Relaxed structures: RuIr

Shear strain was applied to RuIr between [0001] and [1-100]. The strain is the decrease of the right angle between them, in hundredths of a radian. Indices refer to the conventional cell of the ordered crystal (R-3m). On the cubic axes of the simpler crystal in which Ru and Ir aren't told apart, [0001] is of the type <111> and [1-100] is of the type <211>. Only the atoms relaxed in the strained cells.

RuIr (R-3m), relaxed in WC (ABINIT):
{"group": "R-3m", "cell": {"a": 2.693, "c": 13.199}, "sites": [["Ir", "3a", 0, 0, 0], ["Ru", "3b", 0, 0, 0.5]]}

RuIr (R-3m), relaxed in LAK (VASP):
{"group": "R-3m", "cell": {"a": 2.725, "c": 13.374}, "sites": [["Ir", "3a", 0, 0, 0], ["Ru", "3b", 0, 0, 0.5]]}

RuIr (R-3m), relaxed in vdW-DF (SIESTA):
{"group": "R-3m", "cell": {"a": 2.744, "c": 13.443}, "sites": [["Ir", "3a", 0, 0, 0], ["Ru", "3b", 0, 0, 0.5]]}

RuIr (R-3m), +1.2% shear strain between [0001] and [1-100], relaxed in r2SCAN (VASP):
{"group": "C2/m", "cell": {"a": 4.676, "b": 2.7, "c": 4.662, "beta": 108.84}, "sites": [["Ir", "2a", 0, 0, 0], ["Ru", "2d", 0, 0.5, 0.5]]}

RuIr (R-3m), +1.2% shear strain between [0001] and [1-100], relaxed in PBEsol (VASP):
{"group": "C2/m", "cell": {"a": 4.652, "b": 2.686, "c": 4.636, "beta": 108.85}, "sites": [["Ir", "2a", 0, 0, 0], ["Ru", "2d", 0, 0.5, 0.5]]}

RuIr (R-3m), +1.2% shear strain between [0001] and [1-100], relaxed in LAK (VASP):
{"group": "C2/m", "cell": {"a": 4.719, "b": 2.725, "c": 4.71, "beta": 108.82}, "sites": [["Ir", "2a", 0, 0, 0], ["Ru", "2d", 0, 0.5, 0.5]]}

RuIr (R-3m), +1.2% shear strain between [0001] and [1-100], relaxed in vdW-DF (SIESTA):
{"group": "C2/m", "cell": {"a": 4.753, "b": 2.744, "c": 4.734, "beta": 108.86}, "sites": [["Ir", "2a", 0, 0, 0], ["Ru", "2d", 0, 0.5, 0.5]]}

RuIr (R-3m), +2.4% shear strain between [0001] and [1-100], relaxed in r2SCAN (VASP):
{"group": "C2/m", "cell": {"a": 4.677, "b": 2.7, "c": 4.645, "beta": 108.23}, "sites": [["Ir", "2a", 0, 0, 0], ["Ru", "2d", 0, 0.5, 0.5]]}

RuIr (R-3m), +2.4% shear strain between [0001] and [1-100], relaxed in PBEsol (VASP):
{"group": "C2/m", "cell": {"a": 4.652, "b": 2.686, "c": 4.618, "beta": 108.24}, "sites": [["Ir", "2a", 0, 0, 0], ["Ru", "2d", 0, 0.5, 0.5]]}

RuIr (R-3m), +2.4% shear strain between [0001] and [1-100], relaxed in LAK (VASP):
{"group": "C2/m", "cell": {"a": 4.719, "b": 2.725, "c": 4.693, "beta": 108.21}, "sites": [["Ir", "2a", 0, 0, 0], ["Ru", "2d", 0, 0.5, 0.5]]}

RuIr (R-3m), +2.4% shear strain between [0001] and [1-100], relaxed in vdW-DF (SIESTA):
{"group": "C2/m", "cell": {"a": 4.753, "b": 2.744, "c": 4.717, "beta": 108.25}, "sites": [["Ir", "2a", 0, 0, 0], ["Ru", "2d", 0, 0.5, 0.5]]}

RuIr (R-3m), +3.6% shear strain between [0001] and [1-100], relaxed in r2SCAN (VASP):
{"group": "C2/m", "cell": {"a": 4.677, "b": 2.7, "c": 4.627, "beta": 107.61}, "sites": [["Ir", "2a", 0, 0, 0], ["Ru", "2d", 0, 0.5, 0.5]]}

RuIr (R-3m), +3.6% shear strain between [0001] and [1-100], relaxed in PBEsol (VASP):
{"group": "C2/m", "cell": {"a": 4.653, "b": 2.686, "c": 4.601, "beta": 107.62}, "sites": [["Ir", "2a", 0, 0, 0], ["Ru", "2d", 0, 0.5, 0.5]]}

RuIr (R-3m), +3.6% shear strain between [0001] and [1-100], relaxed in WC (ABINIT):
{"group": "C2/m", "cell": {"a": 4.665, "b": 2.693, "c": 4.614, "beta": 107.62}, "sites": [["Ir", "2a", 0, 0, 0], ["Ru", "2d", 0, 0.5, 0.5]]}

RuIr (R-3m), +3.6% shear strain between [0001] and [1-100], relaxed in LAK (VASP):
{"group": "C2/m", "cell": {"a": 4.72, "b": 2.725, "c": 4.675, "beta": 107.59}, "sites": [["Ir", "2a", 0, 0, 0], ["Ru", "2d", 0, 0.5, 0.5]]}

RuIr (R-3m), +3.6% shear strain between [0001] and [1-100], relaxed in vdW-DF (SIESTA):
{"group": "C2/m", "cell": {"a": 4.753, "b": 2.744, "c": 4.699, "beta": 107.63}, "sites": [["Ir", "2a", 0, 0, 0], ["Ru", "2d", 0, 0.5, 0.5]]}
